Relaxed structures: Sr3Mg4Y

One point defect at a time was put into Sr3Mg4Y: Mg-on-Sr antisite (next to 8 Mg, 5 Sr and 1 Y); Sr interstitial. The perfect cell has 32 atoms. Its lattice was held, and the atoms relaxed.

A neutral Mg-on-Sr antisite (next to 8 Mg, 5 Sr and 1 Y) in Sr3Mg4Y (P4/mmm), 32-atom cell, relaxed in r2SCAN (VASP):
{"group": "I4mm", "cell": {"a": 8.127, "c": 33.188}, "sites": [["Mg", "2a", 0, 0, 0.1411], ["Mg", "8c", 0.2081, 0.2081, 0.0716], ["Mg", "8c", 0.2265, 0.2265, 0.4349], ["Mg", "8c", 0.239, 0.239, 0.1951], ["Mg", "8c", 0.243, 0.243, 0.7987], ["Sr", "2a", 0, 0, 0.3619], ["Sr", "2a", 0, 0, 0.5125], ["Sr", "2a", 0, 0, 0.6287], ["Sr", "2a", 0, 0, 0.8689], ["Sr", "2a", 0, 0, 0.9903], ["Sr", "4b", 0, 0.5, 0.0026], ["Sr", "4b", 0, 0.5, 0.1325], ["Sr", "4b", 0, 0.5, 0.368], ["Y", "2a", 0, 0, 0.2485], ["Y", "2a", 0, 0, 0.743], ["Y", "4b", 0, 0.5, 0.249]]}

A neutral Mg-on-Sr antisite (next to 8 Mg, 5 Sr and 1 Y) in Sr3Mg4Y (P4/mmm), 32-atom cell, relaxed in PBEsol (VASP):
{"group": "I4mm", "cell": {"a": 8.006, "c": 32.698}, "sites": [["Mg", "2a", 0, 0, 0.1406], ["Mg", "8c", 0.2137, 0.2137, 0.0712], ["Mg", "8c", 0.2296, 0.2296, 0.4348], ["Mg", "8c", 0.241, 0.241, 0.1949], ["Mg", "8c", 0.244, 0.244, 0.7992], ["Sr", "2a", 0, 0, 0.3624], ["Sr", "2a", 0, 0, 0.512], ["Sr", "2a", 0, 0, 0.6289], ["Sr", "2a", 0, 0, 0.8694], ["Sr", "2a", 0, 0, 0.9916], ["Sr", "4b", 0, 0.5, 0.0024], ["Sr", "4b", 0, 0.5, 0.1325], ["Sr", "4b", 0, 0.5, 0.3678], ["Y", "2a", 0, 0, 0.2483], ["Y", "2a", 0, 0, 0.7436], ["Y", "4b", 0, 0.5, 0.2488]]}

A neutral Sr interstitial in Sr3Mg4Y (P4/mmm), 32-atom cell, relaxed in r2SCAN (VASP) (doubtful: the result may have an error that comes from the set-up or the analysis):
33
Lattice="0 8.1266 0 -8.1266 0 0 4.0633 4.0633 16.5941" pbc="T T T"
Sr -8.033 8.033 0.182
Sr -4.449 4.449 0.548
Mg -2.174 2.174 1.941
Mg -6.076 1.94 2.167
Mg -1.94 6.076 2.167
Mg -6.315 6.315 2.436
Sr -0.025 4.022 4.208
Sr -4.022 8.152 4.208
Sr -4.113 4.113 4.269
Sr -0.181 8.307 4.27
Mg -6.22 6.22 6.236
Mg -6.047 2.003 6.362
Mg -2.166 2.166 6.436
Mg -2.003 6.047 6.362
Y 0.078 4.063 8.027
Y -4.255 4.255 7.982
Y -4.063 8.049 8.027
Y -0.06 8.187 7.953
Mg -2.177 10.304 9.509
Mg -2.002 6.035 9.63
Mg 2.091 10.129 9.63
Mg 1.91 6.217 9.789
Sr -0.303 8.429 11.481
Sr -3.955 3.955 11.68
Sr 0.056 4.128 11.99
Sr -4.128 8.071 11.99
Mg 2.892 5.235 14.215
Mg -2.277 5.998 14.25
Mg -2.011 10.138 14.235
Mg 2.128 10.404 14.25
Sr 0.774 7.352 14.388
Sr 0.027 4.1 16.491
Sr 4.026 8.1 16.491

A neutral Sr interstitial in Sr3Mg4Y (P4/mmm), 32-atom cell, relaxed in PBEsol (VASP) (doubtful: the result may have an error that comes from the set-up or the analysis):
33
Lattice="0 8.0062 0 -8.0062 0 0 4.0031 4.0031 16.3491" pbc="T T T"
Sr -7.912 7.912 0.207
Sr -4.379 4.379 0.507
Mg -2.141 2.141 1.933
Mg -5.984 1.924 2.146
Mg -1.924 5.984 2.146
Mg -6.207 6.207 2.411
Sr -0.027 3.952 4.156
Sr -4.057 4.057 4.204
Sr -3.952 8.033 4.156
Sr -0.184 8.19 4.213
Mg -6.145 6.145 6.118
Mg -5.942 1.96 6.251
Mg -2.15 2.15 6.331
Mg -1.96 5.942 6.251
Y -0.065 8.071 7.836
Y 0.107 4.002 7.908
Y -4.227 4.227 7.865
Y -4.002 7.899 7.908
Mg -2.165 10.171 9.362
Mg -1.955 5.928 9.504
Mg 2.078 9.961 9.504
Mg 1.859 6.147 9.677
Sr -0.32 8.326 11.304
Sr -3.907 3.907 11.492
Sr 0.056 4.066 11.815
Sr -4.066 7.95 11.815
Mg 2.863 5.143 14.017
Mg -2.219 5.906 14.04
Mg -1.989 9.996 14.021
Mg 2.1 10.225 14.04
Sr 0.776 7.231 14.134
Sr 0.032 4.05 16.243
Sr 3.956 7.974 16.243
